Computed properties of NbPdAg (I4mm)

NbPdAg was derived from ZrPdAg (I4mm) by replacing Zr by Nb.

Structure relaxed by r2SCAN in the program VASP. Also run on that structure: RPA@r2SCAN (VASP). Relaxed separately: PBEsol (VASP) and the machine-learned potential MACE-MPA-0.

Computing times, on virtual CPUs of a shared AMD EPYC server
Method | k-points | One run
r2SCAN (VASP) | 10×10×10 | 2.6 min on 1 CPU
PBEsol (VASP) | 10×10×10 | 39 s on 1 CPU
rMS-RPBEl (VASP) | 10×10×10 | 96 s on 1 CPU
rSCAN (VASP) | 10×10×10 | 2.7 min on 1 CPU
RPA@r2SCAN (VASP) | n/a | 44 min on 16 CPUs
MACE-MPA-0 | n/a | under 1 s on 1 CPU
One run is the wall time to compute the 3-atom cell from scratch, at fixed geometry with those k-points, plus any analysis of its bands, orbitals and charges, which differs between methods. The RPA's time for a cell covers about twenty starts of its program, on the primitive cell and several k-meshes, which count as one run.

A machine-learned potential finds that this structure, once disturbed, distorts and gains at least 42 meV per atom. The RPA's numerical error is about 5 meV per atom in a crystal with a clear gap and 15 in one without, or at times three times that, so it doesn't resolve smaller differences. The Fermi velocity is from interpolated bands, which at times puts it 10 to 20% too low. The density of states is a broadened average over interpolated bands, and can be 20% or more from the value at the Fermi level itself. A review of the runs doubts the density of states, as the average over energy may be far from the value at the Fermi level itself, and can even change the other way.

The crystal is tetragonal (I4mm). Its primitive cell in POSCAR format:
NbPdAg
1.0
0 -3.3821 0
-3.3821 0 0
1.691 -1.691 -4.3413
Nb Pd Ag
1 1 1
Direct
0.0025 0.9975 0.9949
0.3416 0.6584 0.3168
0.6777 0.3223 0.6446

Property | r2SCAN | PBEsol | RPA@r2SCAN | MACE-MPA-0
Formation energy (eV/atom) | 0.007 | −0.032 | −0.028 | −0.017
Volume per atom (Å³) | 16.55 | 16.14 | n/a | 17.12
Density of states at E_F (states/eV per atom) | 0.54 | 0.57 | n/a | n/a
Highest phonon at Γ (cm⁻¹) | n/a | 214 | n/a | 193
Mean Fermi velocity (10⁵ m/s) | 2.0 | 1.9 | n/a | n/a

It has no band gap in r2SCAN, and the states at the Fermi level are mainly Nb d.

At 0 K, r2SCAN finds it unstable against strain.